Crystal record: Zr3SSe4Te (P3m1)

Zr3SSe4Te was modelled from Hf3SSe4Te (P3m1; itself made from HfSe2 by substitution) by replacing Hf by Zr.

Method
We optimised the atoms and lattice with plane-wave PBE+D3(BJ), keeping the symmetry.

Computing times, on virtual CPUs of a shared Intel Xeon (Granite Rapids) server
Method | k-points | One run
PBE+D3(BJ) | 11×11×2 | 2.5 min on 1 CPU
r2SCAN | 11×11×2 | 73 s on 1 CPU
One run is the wall time to compute the 9-atom cell from scratch, at fixed geometry with those k-points, plus any analysis of its bands, orbitals and charges, which differs between methods.

The density of states is a broadened average over interpolated bands, and can be 20% or more from the value at the Fermi level itself. The formation energy's elemental references include the S8 molecule.

Structure
The crystal is trigonal (P3m1). Its primitive cell in JSON:
{"lattice_angstrom": [[3.7311, 0.0, 0.0], [-1.8656, 3.2312, 0.0], [0.0, 0.0, 18.3178]], "species": ["S", "Se", "Se", "Se", "Se", "Te", "Zr", "Zr", "Zr"], "fractional": [[0.6667, 0.3333, 0.9169], [0.6667, 0.3333, 0.2364], [0.3333, 0.6667, 0.0815], [0.6667, 0.3333, 0.5871], [0.3333, 0.6667, 0.7621], [0.3333, 0.6667, 0.4273], [0.0, 0.0, 0.9924], [0.0, 0.0, 0.3213], [0.0, 0.0, 0.6749]]}

Properties
Formation energy (eV/atom): PBE+D3(BJ) gives −1.321
Volume per atom (Å³): PBE+D3(BJ) gives 24.54
Density of states at E_F (states/eV per atom): PBE+D3(BJ) gives 0.17

It has no band gap in PBE+D3(BJ), and the states at the Fermi level are mainly Zr d.